SrNiCl6 (R-3)

SrNiCl6 was modelled from SrNiF6 (R-3) by replacing F by Cl.

The geometry is from HSE06 (VASP, 520 eV cutoff) under symmetry constraints. Values from r2SCAN (VASP), local-orbital LDA+U (SIESTA; U = 5 eV on Ni 3d) and the machine-learned potential PET-OMAD-S follow a separate relaxation.

Computing times, on virtual CPUs of a shared AMD EPYC server
Method | k-points | One run
HSE06 (VASP) | 2×2×2 | not given
r2SCAN (VASP) | 5×5×5 | not given
LDA+U (SIESTA) | 5×5×5 | 87 s on 1 CPU
SCAN+rVV10 (VASP) | 5×5×5 | not given
r2SCAN (Quantum ESPRESSO) | 5×5×5 | not given
M06-SX (VASP) | 3×3×3 | not given
PET-OMAD-S | n/a | under 1 s on 1 CPU
One run is the wall time to compute the 8-atom cell from scratch, at fixed geometry with those k-points, plus any analysis of its bands, orbitals and charges, which differs between methods. Semilocal runs correct the energies, forces and stresses of HSE06 (VASP) and M06-SX (VASP) for a coarse k-mesh, and a single run's time leaves them out.

The properties listed below are for a state with no moment on Ni. The HSE06 k-mesh is coarse, which can put its gap about 0.1 eV off.

The crystal is trigonal (R-3). Its primitive cell in POSCAR format:
SrNiCl6
1.0
3.1537 1.8208 5.8215
-3.1537 1.8208 5.8215
0 -3.6416 5.8215
Cl Ni Sr
6 1 1
Direct
0.3137 0.523 0.8817
0.6863 0.477 0.1183
0.523 0.8817 0.3137
0.477 0.1183 0.6863
0.8817 0.3137 0.523
0.1183 0.6863 0.477
0.5 0.5 0.5
0 0 0

Sr has 6 Cl at 2.99 Å; Ni has 6 Cl at 2.21 Å.

Property | HSE06 | r2SCAN | LDA+U | PET-OMAD-S
Band gap (eV) | 1.94 | 0.90 | 0.64 | n/a
Formation energy (eV/atom) | −1.163 | −1.323 | n/a | n/a
Volume per atom (Å³) | 25.07 | 24.40 | 21.58 | 23.39
Bulk modulus (GPa) | 22 | 29 | n/a | n/a
Harmonic-mean electron mass (m_e) | n/a | 2.135 | 1.598 | n/a
Shear modulus (GPa) | 9 | 8 | n/a | n/a
Debye temperature from elasticity (K) | 202 | 193 | n/a | n/a
Highest TO phonon at Γ (cm⁻¹) | n/a | n/a | 380 | 350

In HSE06 the gap is indirect; the conduction edge is mainly Ni d and Cl p.

At 0 K, PBEsol in the program VASP finds almost no stiffness against one strain.